Relaxed structures: ReSSe

Biaxial strain was applied to ReSSe in the (0001) plane. Positive strain is tensile. Indices refer to the conventional cell of the ordered crystal (P-3m1). The atoms and the rest of the lattice relaxed, so that the only stress is the imposed one.

ReSSe (P-3m1), -2% biaxial strain in the (0001) plane, relaxed in PBE+D3(BJ) (VASP):
{"group": "P-3m1", "cell": {"a": 3.093, "c": 12.765}, "sites": [["Re", "2d", "1/3", "2/3", 0.2646], ["S", "2d", "1/3", "2/3", 0.6149], ["Se", "2d", "1/3", "2/3", 0.8827]]}

ReSSe (P-3m1), -1% biaxial strain in the (0001) plane, relaxed in PBE+D3(BJ) (VASP):
{"group": "P-3m1", "cell": {"a": 3.125, "c": 12.586}, "sites": [["Re", "2d", "1/3", "2/3", 0.2636], ["S", "2d", "1/3", "2/3", 0.6159], ["Se", "2d", "1/3", "2/3", 0.8837]]}

ReSSe (P-3m1), +1% biaxial strain in the (0001) plane, relaxed in PBE+D3(BJ) (VASP):
{"group": "P-3m1", "cell": {"a": 3.188, "c": 12.346}, "sites": [["Re", "2d", "1/3", "2/3", 0.2622], ["S", "2d", "1/3", "2/3", 0.618], ["Se", "2d", "1/3", "2/3", 0.8843]]}

ReSSe (P-3m1), +2% biaxial strain in the (0001) plane, relaxed in PBE+D3(BJ) (VASP):
{"group": "P-3m1", "cell": {"a": 3.219, "c": 12.234}, "sites": [["Re", "2d", "1/3", "2/3", 0.2613], ["S", "2d", "1/3", "2/3", 0.6193], ["Se", "2d", "1/3", "2/3", 0.8844]]}

ReSSe (P-3m1), +2% biaxial strain in the (0001) plane, other dimensions held, relaxed in PBE+D3(BJ) (VASP):
{"group": "P-3m1", "cell": {"a": 3.219, "c": 12.463}, "sites": [["Re", "2d", "1/3", "2/3", 0.2603], ["S", "2d", "1/3", "2/3", 0.6223], ["Se", "2d", "1/3", "2/3", 0.8833]]}
